Relaxed structures: CoAsP

Films of CoAsP with (100) faces were cut to different thicknesses. Each has the bulk's composition, and bare surfaces. Indices refer to the conventional cell of the ordered crystal (P21). The in-plane lattice was held at the bulk's, and all atoms relaxed.

The (100) surface of CoAsP (P21), 5.2 Å film, relaxed in PBE (GPAW):
12
Lattice="5.736 0 0 0 5.8157 0 0 0 16.6078" pbc="T T F"
As 2.026 0.358 6.575
P 0.785 3.208 6.951
As 3.705 4.453 7.182
Co 0.097 5.258 7.206
P 4.953 1.573 7.316
Co 2.774 2.358 7.256
P 2.085 1.795 9.292
Co 5.642 1.01 9.352
Co 2.965 3.925 9.402
As 0.837 4.731 9.426
P 3.653 0.16 9.657
As 4.894 3.01 10.032

The (100) surface of CoAsP (P21), 10.4 Å film, relaxed in PBE (GPAW):
24
Lattice="5.736 0 0 0 5.8157 0 0 0 21.8136" pbc="T T F"
As 2.054 0.375 6.521
P 0.749 3.21 6.815
Co 0.042 5.315 7.119
Co 2.798 2.368 7.238
As 3.663 4.482 7.274
P 4.966 1.594 7.383
As 0.813 4.61 9.136
P 2.127 1.661 9.18
Co 0.004 0.901 9.496
Co 2.897 3.804 9.466
P 3.591 0.155 10.09
As 4.976 3.023 10.129
P 0.723 0.765 11.724
As 2.108 3.713 11.685
Co 2.872 0.02 12.318
Co 0.029 2.932 12.347
P 4.995 5.075 12.633
As 3.681 2.126 12.678
P 2.098 5.142 14.431
As 0.795 2.254 14.54
Co 5.666 4.368 14.576
Co 2.91 1.421 14.695
P 3.617 3.526 14.999
As 4.922 0.546 15.293

The (100) surface of CoAsP (P21), 15.6 Å film, relaxed in PBE (GPAW):
36
Lattice="5.736 0 0 0 5.8157 0 0 0 27.0195" pbc="T T F"
As 2.05 0.378 6.513
P 0.74 3.21 6.807
Co 0.037 5.316 7.115
Co 2.793 2.369 7.237
As 3.655 4.487 7.272
P 4.964 1.596 7.38
As 0.808 4.611 9.129
P 2.129 1.663 9.181
Co 0.004 0.902 9.504
Co 2.892 3.812 9.461
P 3.599 0.158 10.095
As 4.964 3.027 10.109
P 0.719 0.736 11.731
As 2.107 3.698 11.689
Co 0.004 2.944 12.316
Co 2.887 5.809 12.327
As 3.661 2.11 12.69
P 5.008 5.032 12.674
As 0.793 2.179 14.33
P 2.14 5.072 14.345
Co 2.872 1.344 14.703
Co 0.019 4.295 14.692
As 4.975 0.59 15.331
P 3.587 3.552 15.288
As 2.096 1.262 16.911
P 0.731 4.13 16.925
Co 2.872 3.387 17.516
Co 0.024 0.477 17.558
P 4.997 2.625 17.839
As 3.676 5.493 17.891
P 2.096 2.692 19.639
As 0.787 5.618 19.748
Co 5.661 1.919 19.782
Co 2.905 4.788 19.904
P 3.608 1.078 20.213
As 4.918 3.91 20.506
